Crystal record: SrZrSe2 (P63/mmc)

SrZrSe2 was modelled from MgZrSe2 (P63/mmc) by replacing Mg by Sr.

Method
r2SCAN: meta-GGA DFT (VASP), gave the structure
PBEsol: plane-wave DFT (VASP), relaxed for itself
SevenNet-l3i5: machine-learned potential, relaxed for itself
MS1: meta-GGA DFT (VASP), relaxed for itself

Computing times, on virtual CPUs of a shared AMD EPYC server
Method | k-points | One run
r2SCAN (VASP) | 12×12×3 | not given
r2SCAN (GPAW) | 12×12×3 | 3.2 min on 8 CPUs
PBEsol (VASP) | 12×12×3 | not given
MS1 (VASP) | 12×12×3 | not given
SevenNet-l3i5 | n/a | under 1 s on 1 CPU
One run is the wall time to compute the 8-atom cell from scratch, at fixed geometry with those k-points, plus any analysis of its bands, orbitals and charges, which differs between methods.

MS1 is a meta-GGA “made simple”, with one fitted parameter. The density of states is a broadened average over interpolated bands, and can be 20% or more from the value at the Fermi level itself.

Structure
data_SrZrSe2
_symmetry_space_group_name_H-M 'P63/mmc'
_symmetry_Int_Tables_number 194
_cell_length_a 3.891
_cell_length_b 3.891
_cell_length_c 15.02
_cell_angle_alpha 90
_cell_angle_beta 90
_cell_angle_gamma 120
loop_
_atom_site_label
_atom_site_fract_x
_atom_site_fract_y
_atom_site_fract_z
Sr1 0 0 0
Se1 0.3333 0.6667 0.1382
Zr1 0 0 0.25

Stability
At 0 K, SevenNet-l3i5 finds no imaginary vibration in a supercell of 32 atoms.

Properties
Property | Method and value
Formation energy (eV/atom) | r2SCAN gives −1.696, PBEsol gives −1.532, SevenNet-l3i5 gives −1.430, MS1 gives −1.532
Volume per atom (Å³) | r2SCAN gives 24.62, PBEsol gives 23.72, SevenNet-l3i5 gives 24.95, MS1 gives 24.81
Bulk modulus (GPa) | SevenNet-l3i5 gives 63
Density of states at E_F (states/eV per atom) | r2SCAN gives 0.22, PBEsol gives 0.39

It has no band gap in r2SCAN, and the states at the Fermi level are mainly Zr d and Sr d.